Relaxed structures: PbGeCTe

Sheets with different numbers of (0001) layers were taken from layered PbGeCTe, stacked as in the bulk. Indices refer to the conventional cell of the ordered crystal (P3m1). Each sheet stands free in vacuum, and its atoms and in-plane lattice relaxed.

A sheet of PbGeCTe (P3m1), 1 layer, relaxed in rev-vdW-DF2 (VASP):
4
Lattice="3.3128 0 0 -1.6564 2.869 0 0 0 18.7638" pbc="T T F"
Pb 0 0 6.539
C 0 0 8.963
Ge 1.656 0.956 9.508
Te 1.656 0.956 12.227

A sheet of PbGeCTe (P3m1), 2 layers, relaxed in rev-vdW-DF2 (VASP):
8
Lattice="3.3095 0 0 -1.6547 2.8661 0 0 0 27.924" pbc="T T F"
Pb 0 0 6.545
C 0 0 8.977
Ge 1.655 0.955 9.517
Te 1.655 0.955 12.257
Pb 0 0 15.656
C 0 0 18.118
Ge 1.655 0.955 18.65
Te 1.655 0.955 21.394

A sheet of PbGeCTe (P3m1), 3 layers, relaxed in rev-vdW-DF2 (VASP):
12
Lattice="3.3079 0 0 -1.6539 2.8647 0 0 0 37.0843" pbc="T T F"
Pb 0 0 6.548
C 0 0 8.984
Ge 1.654 0.955 9.523
Te 1.654 0.955 12.268
Pb 0 0 15.656
C 0 0 18.127
Ge 1.654 0.955 18.652
Te 1.654 0.955 21.414
Pb 0 0 24.813
C 0 0 27.28
Ge 1.654 0.955 27.81
Te 1.654 0.955 30.559
